Computed properties of CoNiSn2 (P4/mmm)

This crystal was derived from CoNiSi2 (P4/mmm; itself made from CoSi by substitution) by replacing Si by Sn.

The geometry is from PBE (VASP, 520 eV cutoff) under symmetry constraints. Values from the machine-learned potential PET-OMat-S follow a separate relaxation.

Computing times, on virtual CPUs of a shared server
Method | k-points | One run
PBE (VASP) | 12×12×6 | 2.9 min on 1 CPU
PET-OMat-S | n/a | under 1 s on 1 CPU
One run is the wall time to compute the 4-atom cell from scratch, at fixed geometry with those k-points, plus any analysis of its bands, orbitals and charges, which differs between methods.

The plasma energy is the unscreened one, from the bands' slopes on the Fermi surface, which was sampled on a fine grid of its own, and not on the k-mesh. It is not the plasmon's energy, which is shifted by transitions between bands. Among metals that have been measured, Drude fits to optical data mostly come within 10% of such values for simple and noble metals. They are up to about 40% lower for transition metals and their compounds, and lower still for strongly correlated ones. The mean over directions is a root mean square. Bulk CoNiSn2 was computed with parallel spins. At its relaxed geometry under PBE, the lower of two antiparallel starts ends within 15 meV per magnetic atom, so the true order is left open.

The crystal is tetragonal, P4/mmm (No. 123), with a = 3.170 Å, c = 6.371 Å. Its sites are Sn 2h (1/2, 1/2, 0.252); Co 1b (0, 0, 1/2); Ni 1a (0, 0, 0).

Formation energy (eV/atom): PBE gives 0.088, PET-OMat-S gives 0.081
Spin moment per atom (μB): PBE gives 0.12
Volume per atom (Å³): PBE gives 16.01, PET-OMat-S gives 15.96
Drude plasma energy (mean over directions), in eV: PBE gives 4.76

It has no band gap in PBE, and the states at the Fermi level are mainly Co d. Local-orbital LDA in the program CP2K disagrees on the volume per atom, giving 14.81 Å³.

At 0 K, PBE finds no imaginary vibration at the zone centre, though PET-OMat-S finds it unstable, with imaginary vibration in a supercell of 16 atoms (down to 27i cm⁻¹). In PBE it is unstable against its elements.